Computed properties of Ir2Cu2Rh (C2/m)

This crystal was built from Ir2Pd3 (R-3m) by replacing 66.7% of the Pd by Cu in an ordered pattern, then replacing Pd by Rh.

The DFT code relaxed the cell in r2SCAN, with the DFT code's soft PAW datasets, plane waves to 500 eV, Gaussian smearing of 0.1 eV. A copy was also relaxed with the hybrid HSE06 and PBEsol.

Computing times, on virtual CPUs of a shared AMD EPYC server
Method | k-points | One run
r2SCAN | 16×16×4 | 1.9 min on 1 CPU
PBEsol | 16×16×4 | 64 s on 1 CPU
HSE03 | 13×13×3 | 43 s on 4 CPUs
HSE06 | 13×13×3 | 42 s on 4 CPUs
PBEsol+DMFT (w2dynamics) | 14×14×14 | not given
One run is the wall time to compute the 5-atom cell from scratch, at fixed geometry with those k-points, plus any analysis of its bands, orbitals and charges, which differs between methods. DMFT's k-points and times are for primitive cells, which can have fewer atoms, and one run covers its bands and all the iterations of its loop.

To within 0.02 Å, the relaxed crystal has the higher symmetry R-3m. In a test of crystals so near a higher symmetry, about one in twenty had stopped over 1 meV per atom short of its minimum. HSE06 tends to make a metal's bands too wide and its moments too large, so a GGA is often nearer to measurement. The density of states is a broadened average over interpolated bands, and can be 20% or more from the value at the Fermi level itself.

data_Ir2Cu2Rh
_symmetry_space_group_name_H-M 'C2/m'
_symmetry_Int_Tables_number 12
_cell_length_a 4.647
_cell_length_b 2.683
_cell_length_c 10.735
_cell_angle_alpha 90
_cell_angle_beta 98.31
_cell_angle_gamma 90
loop_
_atom_site_label
_atom_site_fract_x
_atom_site_fract_y
_atom_site_fract_z
Rh1 0 0 0
Cu1 0.3989 0 0.1968
Ir1 0.201 0 0.6029

Property | Method and value
Volume per atom (Å³) | r2SCAN gives 13.24, HSE06 gives 13.26, PBEsol gives 13.08
Bulk modulus (GPa) | PBEsol gives 268
Density of states at E_F (states/eV per atom) | r2SCAN gives 0.93, HSE06 gives 0.59, PBEsol gives 0.97
Shear modulus (GPa) | PBEsol gives 127
Debye temperature from elasticity (K) | PBEsol gives 403
Highest phonon at Γ (cm⁻¹) | r2SCAN gives 263, HSE06 gives 256, PBEsol gives 268

It has no band gap in r2SCAN, and the states at the Fermi level are mainly Ir d and Rh d. It has none in HSE03 or HSE06 either. Dynamical mean-field theory (PBEsol+DMFT in w2dynamics; U = 4.5 eV and J = 0.67 eV on Rh d) describes the paramagnet at 600 K. Such results depend on U and J. The paramagnet is a Fermi liquid. It has a mass enhancement of 1.1 and no large unscreened d moment.

At 0 K, r2SCAN finds no imaginary vibration at the zone centre.